Relaxed structures: Ge3Si7

In Ge3Si7, a fraction x of the Ge atoms was replaced by C. Every composition used one cell of 10 atoms with 3 of these sites, and the atoms and the lattice relaxed.

Ge3Si7 (Imm2), relaxed in PBE:
{"group": "Imm2", "cell": {"a": 3.923, "b": 19.602, "c": 5.546}, "sites": [["Ge", "2a", 0, 0, 0.2451], ["Ge", "4d", 0, 0.3009, 0.5029], ["Si", "2b", 0, 0.5, 0.49], ["Si", "4d", 0, 0.1003, 0.5023], ["Si", "4d", 0, 0.1988, 0.257], ["Si", "4d", 0, 0.4011, 0.2452]]}

Ge2CSi7 (Cm), relaxed in r2SCAN:
{"group": "Cm", "cell": {"a": 19.438, "b": 3.713, "c": 5.25, "beta": 105.65}, "sites": [["C", "2a", 0.1994, 0.5, 0.2098], ["Ge", "2a", 0.2923, 0, 0.7929], ["Ge", "2a", 0.4994, 0.5, 0.733], ["Si", "2a", 0.0081, 0.5, 0.0139], ["Si", "2a", 0.1087, 0, 0.6108], ["Si", "2a", 0.1174, 0.5, 0.3496], ["Si", "2a", 0.199, 0, 0.013], ["Si", "2a", 0.2829, 0.5, 0.5056], ["Si", "2a", 0.3916, 0.5, 0.3858], ["Si", "2a", 0.4012, 0, 0.1356]]}

C3Si7 (Imm2), relaxed in PBE:
{"group": "Imm2", "cell": {"a": 3.219, "b": 17.347, "c": 4.903}, "sites": [["C", "2a", 0, 0, 0.296], ["C", "4d", 0, 0.2882, 0.4708], ["Si", "2b", 0, 0.5, 0.5807], ["Si", "4d", 0, 0.0978, 0.467], ["Si", "4d", 0, 0.2104, 0.1931], ["Si", "4d", 0, 0.3886, 0.3057]]}

C3Si7 (Imm2), relaxed in r2SCAN:
{"group": "Imm2", "cell": {"a": 3.21, "b": 17.249, "c": 4.883}, "sites": [["C", "2a", 0, 0, 0.7053], ["C", "4d", 0, 0.2885, 0.5285], ["Si", "2b", 0, 0.5, 0.4207], ["Si", "4d", 0, 0.0975, 0.532], ["Si", "4d", 0, 0.2103, 0.8057], ["Si", "4d", 0, 0.3886, 0.6957]]}
